HfV2Al2In2 (Imm2)

This crystal was derived from HfV2Ga4 (I4/mmm) by replacing Ga by In, then replacing 50% of the In by Al in an ordered pattern.

We optimised the atoms and lattice with plane-wave r2SCAN in our DFT code, keeping the symmetry. For comparison we relaxed it with the hybrid HSE06 (our DFT code), PBEsol (our DFT code) and the machine-learned potential PET-OMat-S.

Computing times, on virtual CPUs of a shared AMD EPYC server
Method | k-points | One run
r2SCAN (our DFT code) | 9×9×9 | 2 min on 1 CPU
r2SCAN (VASP) | 9×9×9 | not given
PBEsol (our DFT code) | 9×9×9 | 64 s on 1 CPU
LAK (VASP) | 9×9×9 | not given
r2SCAN-L (VASP) | 9×9×9 | not given
HSE06 (our DFT code) | 7×7×7 | 75 s on 6 CPUs
PET-OMat-S | n/a | under 1 s on 1 CPU
One run is the wall time to compute the 7-atom cell from scratch, at fixed geometry with those k-points, plus any analysis of its bands, orbitals and charges, which differs between methods.

HSE06 tends to make a metal's bands too wide and its moments too large, so a GGA is often nearer to measurement. The density of states is a broadened average over interpolated bands, and can be 20% or more from the value at the Fermi level itself.

{"space_group": "Imm2 (No. 44)", "abc_angstrom": [5.29, 6.801, 6.748], "angles": [90, 90, 90], "sites": [["V", "4c", 0.2511, 0, 0.497], ["In", "4d", 0, 0.2937, 0.6979], ["Al", "4d", 0, 0.3083, 0.2981], ["Hf", "2a", 0, 0, 0.0141]]}

Property | Method and value
Formation energy (eV/atom) | r2SCAN gives −0.130, HSE06 gives −0.126, PBEsol gives −0.093, PET-OMat-S gives −0.047
Volume per atom (Å³) | r2SCAN gives 17.34, HSE06 gives 17.27, PBEsol gives 17.06, PET-OMat-S gives 17.77
Bulk modulus (GPa) | HSE06 gives 128, PBEsol gives 127, PET-OMat-S gives 111
Density of states within 0.4 eV of E_F (states/eV per atom) | r2SCAN gives 0.54, HSE06 gives 0.38, PBEsol gives 0.60
Shear modulus (GPa) | HSE06 gives 67, PBEsol gives 71, PET-OMat-S gives 63
Debye temperature from elasticity (K) | HSE06 gives 377, PBEsol gives 386, PET-OMat-S gives 368

It has no band gap in r2SCAN, and the states at the Fermi level are mainly V d. It has none in HSE06 either.

At 0 K, r2SCAN finds no imaginary vibration at the zone centre. Its r2SCAN energy of mixing from HfV2In4 and HfV2Al4 in the I4/mmm structure is +37 meV/atom.